In2TeS2 (Imm2)

This crystal was built from In2Te3 (Imm2) by replacing 66.7% of the Te by S in an ordered pattern.

How was it computed?
PBE: plane-wave DFT (ABINIT), gave the structure
r2SCAN+SOC: meta-GGA DFT (our DFT code), at the PBE geometry
PET-OMAD-S: machine-learned potential, relaxed for itself
LDA: plane-wave DFT (our DFT code), relaxed for itself

Computing times, on virtual CPUs of a shared Intel Xeon (Granite Rapids) server
Method | k-points | One run
PBE (ABINIT) | 9×9×9 | not given
LDA (our DFT code) | 9×9×9 | 1.8 min on 1 CPU
r2SCAN+SOC (our DFT code) | 9×9×9 | 6.8 min on 2 CPUs
PET-OMAD-S | n/a | under 1 s on 1 CPU
One run is the wall time to compute the 5-atom cell from scratch, at fixed geometry with those k-points, plus any analysis of its bands, orbitals and charges, which differs between methods.

The density of states is a broadened average over interpolated bands, and can be 20% or more from the value at the Fermi level itself. The formation energy's elemental references include the S8 molecule.

What does the calculation predict?
Method | Formation energy (eV/atom) | Volume per atom (Å³) | Bulk modulus (GPa) | Density of states within 0.4 eV of E_F (states/eV per atom)
PBE | −0.442 | 31.00 | n/a | 0.16
r2SCAN+SOC | n/a | n/a | n/a | 0.09
PET-OMAD-S | −0.428 | 28.58 | 24 | n/a
LDA | −0.475 | 27.36 | n/a | 0.13

It has no band gap in PBE, and the states at the Fermi level are mainly Te p.

What is known of its stability?
At 0 K, PBE in our DFT code finds a vibration that is very soft or unstable. Its PBE energy of mixing from In2Te3 and In2S3 in the Imm2 structure is +17 meV/atom.

Where are the atoms?
The crystal is orthorhombic (Imm2). Its primitive cell in JSON:
{"lattice_angstrom": [[0.0, 0.0, 4.0598], [5.7837, 0.0, 0.0], [2.8919, 6.6015, -2.0299]], "species": ["In", "In", "S", "S", "Te"], "fractional": [[0.8374, 0.9107, 0.6748], [0.1626, 0.5855, 0.3252], [0.3279, 0.6521, 0.6558], [0.6721, 0.3079, 0.3442], [0.0, 0.0437, 0.0]]}